LaPTe3 (P21/m)

This crystal was built from LaAsS3 (P21/m; itself made from LaBO3 by substitution) by replacing S by Te, then replacing As by P.

Method
The geometry is from PBE (VASP, 450 eV cutoff) under symmetry constraints. Values from the machine-learned potential MACE-MPA-0 follow a separate relaxation.

Computing times, on virtual CPUs of a shared server
Method | k-points | One run
PBE (VASP) | 5×4×4 | 3.3 min on 2 CPUs
MACE-MPA-0 | n/a | under 1 s on 1 CPU
One run is the wall time to compute the 10-atom cell from scratch, at fixed geometry with those k-points, plus any analysis of its bands, orbitals and charges, which differs between methods.

A machine-learned potential finds that this structure, once disturbed, distorts and gains at least 9 meV per atom. The formation energy's elemental references include orthorhombic P.

Structure
data_LaPTe3
_symmetry_space_group_name_H-M 'P21/m'
_symmetry_Int_Tables_number 11
_cell_length_a 5.982
_cell_length_b 7.19
_cell_length_c 7.167
_cell_angle_alpha 90
_cell_angle_beta 102.33
_cell_angle_gamma 90
loop_
_atom_site_label
_atom_site_fract_x
_atom_site_fract_y
_atom_site_fract_z
Te1 0.2169 0.0141 0.8278
Te2 0.3254 0.25 0.3538
P1 0.0848 0.75 0.5981
La1 0.2946 0.75 0.2315

Properties
Property | PBE | MACE-MPA-0
Formation energy (eV/atom) | −0.709 | −0.748
Volume per atom (Å³) | 30.11 | 29.89

It has no band gap in PBE.

Stability
At 0 K, MACE-MPA-0 finds a vibration that is very soft or unstable.